Relaxed structures: Ca2Nb2O7

In Ca2Nb2O7, one Ca atom in 8 was replaced by Sr, Ag or In. All runs used one cell of 44 atoms, in which the atoms and the lattice relaxed.

Sr substituting for Ca in Ca2Nb2O7 (Fd-3m), 1 in 8, relaxed in r2SCAN:
{"group": "P2/m", "cell": {"a": 7.401, "b": 7.397, "c": 10.463, "beta": 90.05}, "sites": [["Ca", "1d", 0.5, 0, 0], ["Ca", "1f", 0, 0.5, 0.5], ["Ca", "1h", 0.5, 0.5, 0.5], ["Ca", "4o", 0.2546, 0.2503, 0.7472], ["Nb", "1b", 0, 0.5, 0], ["Nb", "1c", 0, 0, 0.5], ["Nb", "1e", 0.5, 0.5, 0], ["Nb", "1g", 0.5, 0, 0.5], ["Nb", "4o", 0.2504, 0.2506, 0.2509], ["O", "2m", 0.2502, 0, 0.5659], ["O", "2m", 0.2518, 0, 0.1847], ["O", "2m", 0.2634, 0, 0.867], ["O", "2n", 0.25, 0.5, 0.9328], ["O", "2n", 0.2506, 0.5, 0.6234], ["O", "2n", 0.2507, 0.5, 0.3186], ["O", "4o", 0.0576, 0.1921, 0.375], ["O", "4o", 0.0585, 0.3095, 0.1259], ["O", "4o", 0.4406, 0.3088, 0.1252], ["O", "4o", 0.4429, 0.1929, 0.3754], ["Sr", "1a", 0, 0, 0]]}

Sr substituting for Ca in Ca2Nb2O7 (Fd-3m), 1 in 8, relaxed in PBEsol:
{"group": "P2/m", "cell": {"a": 7.377, "b": 7.371, "c": 10.428, "beta": 90.07}, "sites": [["Ca", "1d", 0.5, 0, 0], ["Ca", "1f", 0, 0.5, 0.5], ["Ca", "1h", 0.5, 0.5, 0.5], ["Ca", "4o", 0.2552, 0.2501, 0.747], ["Nb", "1b", 0, 0.5, 0], ["Nb", "1c", 0, 0, 0.5], ["Nb", "1e", 0.5, 0.5, 0], ["Nb", "1g", 0.5, 0, 0.5], ["Nb", "4o", 0.2502, 0.2506, 0.2508], ["O", "2m", 0.2503, 0, 0.5662], ["O", "2m", 0.2515, 0, 0.1842], ["O", "2m", 0.2633, 0, 0.8671], ["O", "2n", 0.25, 0.5, 0.9326], ["O", "2n", 0.2506, 0.5, 0.3188], ["O", "2n", 0.2507, 0.5, 0.6234], ["O", "4o", 0.0573, 0.1924, 0.375], ["O", "4o", 0.0583, 0.309, 0.1258], ["O", "4o", 0.4409, 0.3085, 0.1252], ["O", "4o", 0.4432, 0.1931, 0.3753], ["Sr", "1a", 0, 0, 0]]}

Sr substituting for Ca in Ca2Nb2O7 (Fd-3m), 1 in 8, relaxed in HSE06:
{"group": "P2/m", "cell": {"a": 7.384, "b": 7.38, "c": 10.44, "beta": 90.05}, "sites": [["Ca", "1d", 0.5, 0, 0], ["Ca", "1f", 0, 0.5, 0.5], ["Ca", "1h", 0.5, 0.5, 0.5], ["Ca", "4o", 0.2547, 0.2502, 0.7473], ["Nb", "1b", 0, 0.5, 0], ["Nb", "1c", 0, 0, 0.5], ["Nb", "1e", 0.5, 0.5, 0], ["Nb", "1g", 0.5, 0, 0.5], ["Nb", "4o", 0.2503, 0.2506, 0.2508], ["O", "2m", 0.2502, 0, 0.5649], ["O", "2m", 0.2515, 0, 0.1855], ["O", "2m", 0.2631, 0, 0.8673], ["O", "2n", 0.25, 0.5, 0.9338], ["O", "2n", 0.2506, 0.5, 0.3174], ["O", "2n", 0.2506, 0.5, 0.6235], ["O", "4o", 0.0587, 0.1911, 0.375], ["O", "4o", 0.0595, 0.3103, 0.1258], ["O", "4o", 0.4397, 0.3098, 0.1252], ["O", "4o", 0.4418, 0.1918, 0.3754], ["Sr", "1a", 0, 0, 0]]}

Ag substituting for Ca in Ca2Nb2O7 (Fd-3m), 1 in 8, spin-polarized, relaxed in r2SCAN:
{"group": "P2/m", "cell": {"a": 7.354, "b": 7.396, "c": 10.432, "beta": 90.53}, "sites": [["Ag", "1d", 0.5, 0, 0], ["Ca", "1a", 0, 0, 0], ["Ca", "1f", 0, 0.5, 0.5], ["Ca", "1h", 0.5, 0.5, 0.5], ["Ca", "4o", 0.2587, 0.253, 0.7514], ["Nb", "1b", 0, 0.5, 0], ["Nb", "1c", 0, 0, 0.5], ["Nb", "1e", 0.5, 0.5, 0], ["Nb", "1g", 0.5, 0, 0.5], ["Nb", "4o", 0.2478, 0.2504, 0.2504], ["O", "2m", 0.2389, 0, 0.1877], ["O", "2m", 0.2513, 0, 0.5695], ["O", "2m", 0.2647, 0, 0.8836], ["O", "2n", 0.2458, 0.5, 0.3199], ["O", "2n", 0.2495, 0.5, 0.9318], ["O", "2n", 0.2528, 0.5, 0.6272], ["O", "4o", 0.0538, 0.3061, 0.1245], ["O", "4o", 0.0552, 0.193, 0.3755], ["O", "4o", 0.4403, 0.3128, 0.1281], ["O", "4o", 0.4424, 0.1928, 0.3754]]}

Ag substituting for Ca in Ca2Nb2O7 (Fd-3m), 1 in 8, spin-polarized, relaxed in PBEsol:
{"group": "P2/m", "cell": {"a": 7.328, "b": 7.375, "c": 10.399, "beta": 90.59}, "sites": [["Ag", "1d", 0.5, 0, 0], ["Ca", "1a", 0, 0, 0], ["Ca", "1f", 0, 0.5, 0.5], ["Ca", "1h", 0.5, 0.5, 0.5], ["Ca", "4o", 0.2601, 0.2533, 0.7517], ["Nb", "1b", 0, 0.5, 0], ["Nb", "1c", 0, 0, 0.5], ["Nb", "1e", 0.5, 0.5, 0], ["Nb", "1g", 0.5, 0, 0.5], ["Nb", "4o", 0.2475, 0.2506, 0.2506], ["O", "2m", 0.2383, 0, 0.1879], ["O", "2m", 0.2514, 0, 0.5698], ["O", "2m", 0.2655, 0, 0.8843], ["O", "2n", 0.2458, 0.5, 0.3206], ["O", "2n", 0.2495, 0.5, 0.9313], ["O", "2n", 0.253, 0.5, 0.6274], ["O", "4o", 0.0533, 0.3057, 0.1244], ["O", "4o", 0.0547, 0.1933, 0.3756], ["O", "4o", 0.4403, 0.3128, 0.1283], ["O", "4o", 0.4427, 0.1932, 0.3754]]}

Ag substituting for Ca in Ca2Nb2O7 (Fd-3m), 1 in 8, spin-polarized, relaxed in HSE06:
{"group": "P2/m", "cell": {"a": 7.337, "b": 7.382, "c": 10.41, "beta": 90.54}, "sites": [["Ag", "1d", 0.5, 0, 0], ["Ca", "1a", 0, 0, 0], ["Ca", "1f", 0, 0.5, 0.5], ["Ca", "1h", 0.5, 0.5, 0.5], ["Ca", "4o", 0.2593, 0.2531, 0.7514], ["Nb", "1b", 0, 0.5, 0], ["Nb", "1c", 0, 0, 0.5], ["Nb", "1e", 0.5, 0.5, 0], ["Nb", "1g", 0.5, 0, 0.5], ["Nb", "4o", 0.2477, 0.2504, 0.2505], ["O", "2m", 0.2386, 0, 0.1888], ["O", "2m", 0.2514, 0, 0.5685], ["O", "2m", 0.2661, 0, 0.8843], ["O", "2n", 0.2455, 0.5, 0.3189], ["O", "2n", 0.2496, 0.5, 0.9329], ["O", "2n", 0.2529, 0.5, 0.6273], ["O", "4o", 0.0548, 0.3071, 0.1244], ["O", "4o", 0.0562, 0.1919, 0.3756], ["O", "4o", 0.4392, 0.314, 0.1282], ["O", "4o", 0.4413, 0.1917, 0.3753]]}

In substituting for Ca in Ca2Nb2O7 (Fd-3m), 1 in 8, relaxed in r2SCAN:
{"group": "P2/m", "cell": {"a": 7.351, "b": 7.382, "c": 10.433, "beta": 90.43}, "sites": [["Ca", "1a", 0, 0, 0], ["Ca", "1f", 0, 0.5, 0.5], ["Ca", "1h", 0.5, 0.5, 0.5], ["Ca", "4o", 0.2579, 0.2548, 0.75], ["In", "1d", 0.5, 0, 0], ["Nb", "1b", 0, 0.5, 0], ["Nb", "1c", 0, 0, 0.5], ["Nb", "1e", 0.5, 0.5, 0], ["Nb", "1g", 0.5, 0, 0.5], ["Nb", "4o", 0.2476, 0.249, 0.2504], ["O", "2m", 0.251, 0, 0.5709], ["O", "2m", 0.2592, 0, 0.1742], ["O", "2m", 0.2739, 0, 0.887], ["O", "2n", 0.2491, 0.5, 0.9309], ["O", "2n", 0.2511, 0.5, 0.6258], ["O", "2n", 0.2538, 0.5, 0.3138], ["O", "4o", 0.0524, 0.3032, 0.1242], ["O", "4o", 0.0563, 0.1915, 0.3729], ["O", "4o", 0.443, 0.1933, 0.3753], ["O", "4o", 0.4444, 0.3063, 0.1244]]}

In substituting for Ca in Ca2Nb2O7 (Fd-3m), 1 in 8, relaxed in PBEsol:
{"group": "P2/m", "cell": {"a": 7.326, "b": 7.361, "c": 10.401, "beta": 90.48}, "sites": [["Ca", "1a", 0, 0, 0], ["Ca", "1f", 0, 0.5, 0.5], ["Ca", "1h", 0.5, 0.5, 0.5], ["Ca", "4o", 0.2587, 0.2553, 0.7499], ["In", "1d", 0.5, 0, 0], ["Nb", "1b", 0, 0.5, 0], ["Nb", "1c", 0, 0, 0.5], ["Nb", "1e", 0.5, 0.5, 0], ["Nb", "1g", 0.5, 0, 0.5], ["Nb", "4o", 0.2475, 0.2491, 0.2504], ["O", "2m", 0.251, 0, 0.571], ["O", "2m", 0.2581, 0, 0.1746], ["O", "2m", 0.2723, 0, 0.8861], ["O", "2n", 0.2493, 0.5, 0.9304], ["O", "2n", 0.2513, 0.5, 0.6257], ["O", "2n", 0.2534, 0.5, 0.3142], ["O", "4o", 0.052, 0.3028, 0.1242], ["O", "4o", 0.0559, 0.1919, 0.3733], ["O", "4o", 0.4434, 0.1938, 0.3753], ["O", "4o", 0.4443, 0.3066, 0.1248]]}

In substituting for Ca in Ca2Nb2O7 (Fd-3m), 1 in 8, relaxed in HSE06:
{"group": "P2/m", "cell": {"a": 7.337, "b": 7.357, "c": 10.427, "beta": 90.51}, "sites": [["Ca", "1a", 0, 0, 0], ["Ca", "1f", 0, 0.5, 0.5], ["Ca", "1h", 0.5, 0.5, 0.5], ["Ca", "4o", 0.2605, 0.2551, 0.751], ["In", "1d", 0.5, 0, 0], ["Nb", "1b", 0, 0.5, 0], ["Nb", "1c", 0, 0, 0.5], ["Nb", "1e", 0.5, 0.5, 0], ["Nb", "1g", 0.5, 0, 0.5], ["Nb", "4o", 0.247, 0.2484, 0.2507], ["O", "2m", 0.2515, 0, 0.569], ["O", "2m", 0.2663, 0, 0.172], ["O", "2m", 0.2739, 0, 0.8868], ["O", "2n", 0.2481, 0.5, 0.9323], ["O", "2n", 0.2506, 0.5, 0.6253], ["O", "2n", 0.257, 0.5, 0.3104], ["O", "4o", 0.054, 0.3044, 0.1237], ["O", "4o", 0.0582, 0.1886, 0.3708], ["O", "4o", 0.4422, 0.1923, 0.3756], ["O", "4o", 0.4447, 0.3074, 0.1239]]}
